Relaxed structures: Ba3Pb2Nb4O15

In Ba3Pb2Nb4O15, a fraction x of the Ba atoms was replaced by Sr. Every composition used one cell of 24 atoms with 3 of these sites, and the atoms and the lattice relaxed.

Ba3Pb2Nb4O15 (P3m1), unstable to distortion according to a learned potential, relaxed in PBEsol (Quantum ESPRESSO):
{"group": "P3m1", "cell": {"a": 5.742, "c": 11.65}, "sites": [["Ba", "1b", "1/3", "2/3", 0.2048], ["Ba", "1c", "2/3", "1/3", 0.4296], ["Ba", "1c", "2/3", "1/3", 0.7877], ["Nb", "1a", 0, 0, 0.3161], ["Nb", "1a", 0, 0, 0.6798], ["Nb", "1b", "1/3", "2/3", 0.895], ["Nb", "1c", "2/3", "1/3", 0.1055], ["O", "3d", 0.0003, 0.5001, 0.0037], ["O", "3d", 0.1649, 0.3298, 0.8133], ["O", "3d", 0.1657, 0.3314, 0.3918], ["O", "3d", 0.331, 0.1655, 0.6101], ["O", "3d", 0.3367, 0.1683, 0.1975], ["Pb", "1a", 0, 0, 0.9892], ["Pb", "1b", "1/3", "2/3", 0.543]]}

Ba3Pb2Nb4O15 (P3m1), unstable to distortion according to a learned potential, relaxed in r2SCAN (VASP):
{"group": "P3m1", "cell": {"a": 5.772, "c": 11.707}, "sites": [["Ba", "1b", "1/3", "2/3", 0.2044], ["Ba", "1c", "2/3", "1/3", 0.4301], ["Ba", "1c", "2/3", "1/3", 0.7877], ["Nb", "1a", 0, 0, 0.3161], ["Nb", "1a", 0, 0, 0.6798], ["Nb", "1b", "1/3", "2/3", 0.8948], ["Nb", "1c", "2/3", "1/3", 0.1055], ["O", "3d", 0.1649, 0.3298, 0.3912], ["O", "3d", 0.1657, 0.3315, 0.8137], ["O", "3d", 0.3292, 0.1646, 0.6106], ["O", "3d", 0.3379, 0.1689, 0.1972], ["O", "3d", 0.5001, 0.0001, 0.0038], ["Pb", "1a", 0, 0, 0.99], ["Pb", "1b", "1/3", "2/3", 0.5422]]}

Ba2SrPb2Nb4O15 (P3m1), unstable to distortion according to a learned potential, relaxed in PBEsol (Quantum ESPRESSO):
{"group": "P3m1", "cell": {"a": 5.714, "c": 11.605}, "sites": [["Ba", "1c", "2/3", "1/3", 0.4276], ["Ba", "1c", "2/3", "1/3", 0.7876], ["Nb", "1a", 0, 0, 0.3144], ["Nb", "1a", 0, 0, 0.6798], ["Nb", "1b", "1/3", "2/3", 0.8965], ["Nb", "1c", "2/3", "1/3", 0.1064], ["O", "3d", 0.0029, 0.5015, 0.0063], ["O", "3d", 0.1647, 0.3293, 0.8138], ["O", "3d", 0.1685, 0.3371, 0.3879], ["O", "3d", 0.3317, 0.1658, 0.609], ["O", "3d", 0.3351, 0.1676, 0.1977], ["Pb", "1a", 0, 0, 0.9919], ["Pb", "1b", "1/3", "2/3", 0.5421], ["Sr", "1b", "1/3", "2/3", 0.2096]]}

Ba2SrPb2Nb4O15 (P3m1), unstable to distortion according to a learned potential, relaxed in r2SCAN (VASP):
{"group": "P3m1", "cell": {"a": 5.744, "c": 11.664}, "sites": [["Ba", "1c", "2/3", "1/3", 0.4282], ["Ba", "1c", "2/3", "1/3", 0.7875], ["Nb", "1a", 0, 0, 0.3144], ["Nb", "1a", 0, 0, 0.6798], ["Nb", "1b", "1/3", "2/3", 0.8962], ["Nb", "1c", "2/3", "1/3", 0.1064], ["O", "3d", 0.0026, 0.5013, 0.0064], ["O", "3d", 0.1655, 0.3309, 0.8142], ["O", "3d", 0.1675, 0.3351, 0.3876], ["O", "3d", 0.3299, 0.1649, 0.6096], ["O", "3d", 0.3363, 0.1682, 0.1974], ["Pb", "1a", 0, 0, 0.9926], ["Pb", "1b", "1/3", "2/3", 0.5411], ["Sr", "1b", "1/3", "2/3", 0.2081]]}

BaSr2Pb2Nb4O15 (P3m1), unstable to distortion according to a learned potential, relaxed in PBEsol (Quantum ESPRESSO):
{"group": "P3m1", "cell": {"a": 5.684, "c": 11.564}, "sites": [["Ba", "1a", 0, 0, 0.4278], ["Nb", "1a", 0, 0, 0.1043], ["Nb", "1b", "1/3", "2/3", 0.3147], ["Nb", "1b", "1/3", "2/3", 0.6821], ["Nb", "1c", "2/3", "1/3", 0.8947], ["O", "3d", 0.0054, 0.5027, 0.8126], ["O", "3d", 0.1649, 0.3297, 0.6131], ["O", "3d", 0.1661, 0.3321, 0.1975], ["O", "3d", 0.3358, 0.1679, 0.0048], ["O", "3d", 0.5021, 0.0043, 0.3895], ["Pb", "1b", "1/3", "2/3", 0.9926], ["Pb", "1c", "2/3", "1/3", 0.5449], ["Sr", "1a", 0, 0, 0.7765], ["Sr", "1c", "2/3", "1/3", 0.2101]]}

BaSr2Pb2Nb4O15 (P3m1), unstable to distortion according to a learned potential, relaxed in r2SCAN (VASP):
{"group": "P3m1", "cell": {"a": 5.714, "c": 11.623}, "sites": [["Ba", "1a", 0, 0, 0.4287], ["Nb", "1a", 0, 0, 0.1044], ["Nb", "1b", "1/3", "2/3", 0.3146], ["Nb", "1b", "1/3", "2/3", 0.682], ["Nb", "1c", "2/3", "1/3", 0.8945], ["O", "3d", 0.0037, 0.5019, 0.8131], ["O", "3d", 0.1655, 0.331, 0.197], ["O", "3d", 0.166, 0.3319, 0.6134], ["O", "3d", 0.3351, 0.1676, 0.0046], ["O", "3d", 0.5012, 0.0023, 0.3889], ["Pb", "1b", "1/3", "2/3", 0.9931], ["Pb", "1c", "2/3", "1/3", 0.5441], ["Sr", "1a", 0, 0, 0.7785], ["Sr", "1c", "2/3", "1/3", 0.2089]]}

Sr3Pb2Nb4O15 (P3m1), unstable to distortion according to a learned potential, relaxed in PBEsol (Quantum ESPRESSO):
{"group": "P3m1", "cell": {"a": 5.656, "c": 11.462}, "sites": [["Nb", "1a", 0, 0, 0.3186], ["Nb", "1a", 0, 0, 0.6782], ["Nb", "1b", "1/3", "2/3", 0.8937], ["Nb", "1c", "2/3", "1/3", 0.1065], ["O", "3d", 0.0019, 0.501, 0.0034], ["O", "3d", 0.1637, 0.3274, 0.8091], ["O", "3d", 0.17, 0.3399, 0.3923], ["O", "3d", 0.3336, 0.1668, 0.1988], ["O", "3d", 0.339, 0.1695, 0.6078], ["Pb", "1a", 0, 0, 0.9927], ["Pb", "1b", "1/3", "2/3", 0.5479], ["Sr", "1b", "1/3", "2/3", 0.2132], ["Sr", "1c", "2/3", "1/3", 0.4384], ["Sr", "1c", "2/3", "1/3", 0.7767]]}

Sr3Pb2Nb4O15 (P3m1), unstable to distortion according to a learned potential, relaxed in r2SCAN (VASP):
{"group": "P3m1", "cell": {"a": 5.687, "c": 11.523}, "sites": [["Nb", "1a", 0, 0, 0.3183], ["Nb", "1a", 0, 0, 0.6783], ["Nb", "1b", "1/3", "2/3", 0.8936], ["Nb", "1c", "2/3", "1/3", 0.1065], ["O", "3d", 0.0016, 0.5008, 0.0036], ["O", "3d", 0.1645, 0.329, 0.8099], ["O", "3d", 0.169, 0.3379, 0.3916], ["O", "3d", 0.3351, 0.1675, 0.1986], ["O", "3d", 0.3367, 0.1684, 0.6084], ["Pb", "1a", 0, 0, 0.9928], ["Pb", "1b", "1/3", "2/3", 0.5467], ["Sr", "1b", "1/3", "2/3", 0.2117], ["Sr", "1c", "2/3", "1/3", 0.4374], ["Sr", "1c", "2/3", "1/3", 0.7783]]}
